CoPd2Ni5Si8 (Pm)

The starting structure is that of NiSi (Pnma), with 1/8 of the Ni replaced by Co and 1/4 of the Ni replaced by Pd in one ordered arrangement.

We optimised the atoms and lattice with plane-wave r2SCAN in VASP, keeping the symmetry. For comparison we relaxed it with PBEsol (VASP) and the machine-learned potential MACE-MPA-0.

Computing times, on virtual CPUs of a shared AMD EPYC server
Method | k-points | One run
r2SCAN (VASP) | 4×9×4 | 3.4 min on 12 CPUs
PBEsol (VASP) | 4×9×4 | 2 min on 6 CPUs
LAK (VASP) | 4×9×4 | 10 min on 4 CPUs
MACE-MPA-0 | n/a | under 1 s on 1 CPU
One run is the wall time to compute the 16-atom cell from scratch, at fixed geometry with those k-points, plus any analysis of its bands, orbitals and charges, which differs between methods.

The properties listed below are for a state with no moment on Co or Ni. The density of states is a broadened average over interpolated bands, and can be 20% or more from the value at the Fermi level itself. The k-mesh alone can make changes of about 3% in the density of states, so its trend here is hardly resolved.

The crystal is monoclinic (Pm). Its primitive cell in POSCAR format:
CoPd2Ni5Si8
1.0
7.7928 0 -0.0536
0 3.3395 0
-0.6755 0 7.7401
Si Co Ni Pd
8 1 5 2
Direct
0.1062 0.5 0.7005
0.882 0 0.2936
0.7106 0.5 0.6088
0.2948 0 0.3681
0.631 0.5 0.21
0.3637 0 0.8113
0.1952 0.5 0.1205
0.8157 0 0.8837
0.9056 0.5 0.095
0.9075 0 0.5933
0.0873 0.5 0.401
0.6013 0 0.4043
0.4046 0 0.1061
0.0998 0 0.91
0.4011 0.5 0.5875
0.5936 0.5 0.9064

Property | r2SCAN | PBEsol | MACE-MPA-0
Formation energy (eV/atom) | −0.462 | −0.591 | −0.507
Volume per atom (Å³) | 12.58 | 12.46 | 12.68
Bulk modulus (GPa) | n/a | n/a | 160
Density of states within 0.4 eV of E_F (states/eV per atom) | 0.27 | 0.28 | n/a

It has no band gap in r2SCAN. The tight-binding model GFN1-xTB disagrees on the volume per atom, giving 14.07 Å³. r2SCAN in the program GPAW has no result, as it didn't converge within the allowed steps.

At 0 K, MACE-MPA-0 finds no imaginary vibration in a supercell of 64 atoms.